Computed properties of Co2NiAl (C2/m)

The starting structure is that of Al (Fm-3m), with 1/2 of the Al replaced by Co and 1/4 of the Al replaced by Ni in one ordered arrangement.

Method
We optimised the atoms and lattice with plane-wave PBEsol in VASP, keeping the symmetry. For comparison we relaxed it with the machine-learned potential PET-OMat-S.

Computing times, on virtual CPUs of a shared server
Method | k-points | One run
PBEsol (VASP) | 15×15×9 | 3 min on 6 CPUs
PET-OMat-S | n/a | under 1 s on 1 CPU
One run is the wall time to compute the 4-atom cell from scratch, at fixed geometry with those k-points, plus any analysis of its bands, orbitals and charges, which differs between methods.

The plasma energy is the unscreened one, from the bands' slopes on the Fermi surface, which was sampled on a fine grid of its own, and not on the k-mesh. It is not the plasmon's energy, which is shifted by transitions between bands. Among metals that have been measured, Drude fits to optical data mostly come within 10% of such values for simple and noble metals. They are up to about 40% lower for transition metals and their compounds, and lower still for strongly correlated ones. The mean over directions is a root mean square. Bulk Co2NiAl was computed with parallel spins. At its relaxed geometry under PBEsol, the lower of two antiparallel starts ends about 20 meV per magnetic atom higher, and no other order was tried.

Structure
data_Co2NiAl
_symmetry_space_group_name_H-M 'C2/m'
_symmetry_Int_Tables_number 12
_cell_length_a 8.36
_cell_length_b 2.595
_cell_length_c 4.164
_cell_angle_alpha 90
_cell_angle_beta 103.63
_cell_angle_gamma 90
loop_
_atom_site_label
_atom_site_fract_x
_atom_site_fract_y
_atom_site_fract_z
Al1 0 0.5 0.5
Co1 0.7495 0 0.2444
Ni1 0 0 0

Stability
At 0 K, PET-OMat-S finds no imaginary vibration in a supercell of 32 atoms.

Properties
Property | PBEsol | PET-OMat-S
Formation energy (eV/atom) | −0.211 | −0.211
Spin moment per atom (μB) | 0.66 | n/a
Volume per atom (Å³) | 10.97 | 11.39
Drude plasma energy (mean over directions), in eV | 5.06 | n/a

It has no band gap in PBEsol, and the states at the Fermi level are mainly Co d.